Relaxed structures: WAl12

In WAl12, one Al atom in 24 was replaced by Ga, Ge or In. All runs used one cell of 26 atoms, in which the atoms and the lattice relaxed.

Ga substituting for Al in WAl12 (Im-3), 1 in 24, relaxed in r2SCAN (VASP):
26
Lattice="-0.0031 -7.5548 0 0 0 7.5299 -7.5088 -0.0031 0" pbc="T T T"
W -0.004 -7.552 0
Ga -6.08 -5.202 0
Al -1.395 -5.226 0
Al -6.099 -2.3 0
Al -1.409 -2.318 0
Al -5.199 -0.002 1.414
Al -2.312 -0.003 1.407
Al -3.754 -5.197 1.458
Al -3.757 -2.369 1.454
Al -0.006 -6.145 2.313
Al -0.002 -1.412 2.308
Al -6.07 -3.782 2.353
Al -1.445 -3.781 2.356
Al -5.169 -6.103 3.765
Al -2.357 -6.108 3.765
W -3.761 -3.787 3.765
Al -5.16 -1.466 3.765
Al -2.352 -1.466 3.765
Al -0.006 -6.145 5.217
Al -6.07 -3.782 5.177
Al -1.445 -3.781 5.173
Al -0.002 -1.412 5.221
Al -3.754 -5.197 6.071
Al -3.757 -2.369 6.076
Al -5.199 -0.002 6.116
Al -2.312 -0.003 6.123

Ga substituting for Al in WAl12 (Im-3), 1 in 24, relaxed in PBEsol (GPAW):
26
Lattice="-0.0025 -7.5671 0 0 0 7.5473 -7.5265 -0.0025 0" pbc="T T T"
W -0.005 -7.566 0
Ga -6.107 -5.206 0
Al -1.39 -5.226 0
Al -6.121 -2.315 0
Al -1.404 -2.329 0
Al -3.766 -2.381 1.449
Al -5.205 -0.001 1.409
Al -2.324 -0.003 1.403
Al -3.761 -5.198 1.455
Al -0.006 -6.163 2.326
Al -0.002 -1.407 2.322
Al -6.091 -3.786 2.368
Al -1.441 -3.787 2.369
Al -5.174 -6.119 3.774
Al -2.369 -6.125 3.774
W -3.769 -3.792 3.774
Al -5.164 -1.458 3.774
Al -2.364 -1.461 3.774
Al -0.006 -6.163 5.221
Al -6.091 -3.786 5.179
Al -1.441 -3.787 5.178
Al -0.002 -1.407 5.225
Al -3.761 -5.198 6.092
Al -3.766 -2.381 6.098
Al -5.205 -0.001 6.138
Al -2.324 -0.003 6.144

Ge substituting for Al in WAl12 (Im-3), 1 in 24, relaxed in r2SCAN (VASP):
26
Lattice="0.0055 -7.5632 0 0 0 7.5267 -7.5154 0.0056 0" pbc="T T T"
W -7.498 -7.522 0
Ge -6.03 -5.22 0
Al -1.419 -5.224 0
Al -1.416 -2.308 0
Al -6.087 -2.249 0
Al -5.202 -0.001 1.438
Al -2.302 -0.003 1.415
Al -3.747 -5.219 1.473
Al -3.759 -2.363 1.46
Al -0.016 -6.141 2.323
Al -6.074 -3.784 2.332
Al -1.444 -3.782 2.347
Al -7.513 -1.415 2.3
Al -5.193 -6.098 3.763
Al -2.358 -6.12 3.763
W -3.768 -3.794 3.763
Al -5.17 -1.475 3.763
Al -2.344 -1.477 3.763
Al -0.016 -6.141 5.204
Al -6.074 -3.784 5.194
Al -1.444 -3.782 5.18
Al -7.513 -1.415 5.227
Al -3.747 -5.219 6.053
Al -3.759 -2.363 6.067
Al -5.202 -0.001 6.089
Al -2.302 -0.003 6.112

Ge substituting for Al in WAl12 (Im-3), 1 in 24, relaxed in PBEsol (GPAW):
26
Lattice="0.0089 -7.5683 0 0 0 7.5412 -7.5302 0.0089 0" pbc="T T T"
W -7.51 -7.526 0
Ge -6.062 -5.21 0
Al -1.402 -5.213 0
Al -6.109 -2.266 0
Al -1.409 -2.317 0
Al -5.203 0.003 1.426
Al -2.315 -0.001 1.409
Al -3.753 -5.21 1.463
Al -3.766 -2.374 1.452
Al -0.011 -6.156 2.337
Al -6.093 -3.784 2.348
Al -7.526 -1.404 2.317
Al -1.437 -3.783 2.362
Al -5.19 -6.111 3.771
Al -2.37 -6.133 3.771
W -3.773 -3.795 3.771
Al -5.168 -1.46 3.771
Al -2.355 -1.466 3.771
Al -0.011 -6.156 5.204
Al -6.093 -3.784 5.193
Al -1.437 -3.783 5.18
Al -7.526 -1.404 5.225
Al -3.753 -5.21 6.078
Al -3.766 -2.374 6.089
Al -5.203 0.003 6.115
Al -2.315 -0.001 6.132

In substituting for Al in WAl12 (Im-3), 1 in 24, relaxed in r2SCAN (VASP):
26
Lattice="-0.0171 -7.5977 0 0 0 7.5896 -7.5463 -0.0172 0" pbc="T T T"
Al -1.477 -5.312 0
In -6.143 -5.136 0
Al -1.414 -2.352 0
Al -6.102 -2.256 0
W -0.02 -0.027 0
Al -5.229 -0.02 1.44
Al -2.327 -0.034 1.424
Al -3.741 -5.258 1.531
Al -3.769 -2.397 1.472
Al -0.036 -6.201 2.348
Al -0.015 -1.424 2.324
Al -6.104 -3.762 2.426
Al -1.457 -3.811 2.372
Al -2.37 -6.157 3.795
Al -5.218 -6.132 3.795
W -3.776 -3.812 3.795
Al -5.178 -1.468 3.795
Al -2.362 -1.492 3.795
Al -0.036 -6.201 5.241
Al -6.104 -3.762 5.163
Al -1.457 -3.811 5.218
Al -0.015 -1.424 5.266
Al -3.741 -5.258 6.059
Al -3.769 -2.397 6.118
Al -5.229 -0.02 6.149
Al -2.327 -0.034 6.166

In substituting for Al in WAl12 (Im-3), 1 in 24, relaxed in PBEsol (GPAW):
26
Lattice="-0.0168 -7.6059 0 0 0 7.596 -7.56 -0.0169 0" pbc="T T T"
Al -1.467 -5.305 0
In -6.166 -5.142 0
Al -1.404 -2.366 0
Al -6.122 -2.269 0
W -0.02 -0.026 0
Al -5.229 -0.016 1.429
Al -2.339 -0.033 1.415
Al -3.752 -5.251 1.514
Al -3.776 -2.409 1.461
Al -0.014 -1.417 2.336
Al -0.034 -6.213 2.356
Al -6.122 -3.769 2.43
Al -1.452 -3.816 2.383
Al -2.385 -6.172 3.798
Al -5.218 -6.147 3.798
W -3.784 -3.816 3.798
Al -5.18 -1.46 3.798
Al -2.375 -1.485 3.798
Al -0.034 -6.213 5.24
Al -6.122 -3.769 5.166
Al -1.452 -3.816 5.213
Al -0.014 -1.417 5.26
Al -3.752 -5.251 6.082
Al -3.776 -2.409 6.135
Al -5.229 -0.016 6.167
Al -2.339 -0.033 6.181
